Relaxed structures: Ag2Al

Films of Ag2Al with (001) faces were cut to different thicknesses. Each has the bulk's composition, and bare surfaces. Indices refer to the conventional cell of the ordered crystal (C2/c). On the hexagonal axes of the simpler crystal in which Al and Ag aren't told apart, (001) is of the type {0001}. The in-plane lattice was held at the bulk's, and all atoms relaxed.

The (001) surface of Ag2Al (C2/c), 4.6 Å film, relaxed in r2SCAN:
6
Lattice="4.9228 0.0114 0 -2.3772 4.3108 0 0 0 15.32" pbc="T T F"
Ag 2.865 0.639 6.419
Ag 2.953 3.507 6.418
Al 0.445 2.051 6.571
Al -0.464 3.782 8.749
Ag 4.416 0.894 8.901
Ag 1.95 2.337 8.902

The (001) surface of Ag2Al (C2/c), 4.6 Å film, relaxed in PBEsol:
6
Lattice="4.8793 0.0181 0 -2.3502 4.276 0 0 0 15.32" pbc="T T F"
Ag 2.86 0.602 6.435
Ag 2.958 3.45 6.435
Al 0.466 2.001 6.559
Al -0.477 3.789 8.761
Ag 4.359 0.931 8.885
Ag 1.91 2.358 8.885

The (001) surface of Ag2Al (C2/c), 6.9 Å film, relaxed in r2SCAN:
9
Lattice="4.9228 0.0114 0 -2.3772 4.3108 0 0 0 17.6262" pbc="T T F"
Ag 2.884 3.593 6.368
Ag 2.779 0.707 6.462
Al 0.376 2.173 6.468
Ag -0.428 0.815 8.799
Ag 1.996 2.298 8.827
Al -0.439 3.654 8.813
Ag 2.724 0.739 11.164
Al 2.794 3.66 11.159
Ag 0.274 2.22 11.258

The (001) surface of Ag2Al (C2/c), 6.9 Å film, relaxed in PBEsol:
9
Lattice="4.8793 0.0181 0 -2.3502 4.276 0 0 0 17.6262" pbc="T T F"
Ag 2.907 3.546 6.424
Ag 2.794 0.684 6.475
Al 0.418 2.118 6.468
Ag -0.429 0.807 8.801
Ag 1.983 2.278 8.825
Al -0.415 3.652 8.813
Ag 2.663 0.761 11.151
Ag 0.232 2.23 11.202
Al 2.719 3.654 11.159

The (001) surface of Ag2Al (C2/c), 9.2 Å film, relaxed in r2SCAN:
12
Lattice="4.9228 0.0114 0 -2.3772 4.3108 0 0 0 19.9323" pbc="T T F"
Ag 2.765 0.723 6.431
Ag 2.868 3.599 6.409
Al 0.347 2.177 6.454
Ag 4.457 0.827 8.779
Ag 1.974 2.301 8.823
Al -0.456 3.68 8.766
Ag 2.743 0.743 11.11
Ag 0.259 2.217 11.153
Al 2.795 3.675 11.167
Al 4.369 0.867 13.478
Ag 1.951 2.321 13.501
Ag -0.529 3.755 13.523

The (001) surface of Ag2Al (C2/c), 9.2 Å film, relaxed in PBEsol:
12
Lattice="4.8793 0.0181 0 -2.3502 4.276 0 0 0 19.9323" pbc="T T F"
Ag 2.788 0.682 6.458
Al 0.393 2.102 6.458
Ag 2.897 3.537 6.454
Ag 4.433 0.813 8.801
Ag 1.973 2.271 8.824
Al -0.422 3.656 8.767
Ag 2.706 0.757 11.109
Ag 0.246 2.215 11.131
Al 2.75 3.648 11.166
Al 4.286 0.926 13.475
Ag 1.891 2.346 13.474
Ag -0.568 3.767 13.479

The (001) surface of Ag2Al (C2/c), 11.5 Å film, relaxed in r2SCAN:
15
Lattice="4.9228 0.0114 0 -2.3772 4.3108 0 0 0 22.2385" pbc="T T F"
Ag 2.744 0.728 6.425
Al 0.33 2.182 6.418
Ag 2.853 3.609 6.378
Al -0.461 3.701 8.745
Ag 4.45 0.848 8.77
Ag 1.955 2.317 8.799
Ag 2.717 0.754 11.075
Al 2.768 3.685 11.119
Ag 0.23 2.219 11.164
Ag 1.966 2.311 13.44
Al 4.349 0.868 13.493
Ag -0.528 3.78 13.468
Al 2.637 0.823 15.82
Ag 0.195 2.23 15.814
Ag 2.661 3.722 15.86

The (001) surface of Ag2Al (C2/c), 11.5 Å film, relaxed in PBEsol:
15
Lattice="4.8793 0.0181 0 -2.3502 4.276 0 0 0 22.2385" pbc="T T F"
Al 0.401 2.104 6.432
Ag 2.904 3.545 6.432
Ag 2.79 0.684 6.455
Ag -0.441 0.809 8.801
Ag 1.973 2.28 8.806
Al -0.413 3.673 8.76
Ag 2.701 0.765 11.096
Ag 0.239 2.216 11.143
Al 2.741 3.648 11.119
Ag 1.917 2.313 13.432
Ag -0.549 3.764 13.437
Al 4.292 0.902 13.479
Al 2.525 0.853 15.806
Ag 0.125 2.254 15.784
Ag 2.572 3.741 15.807
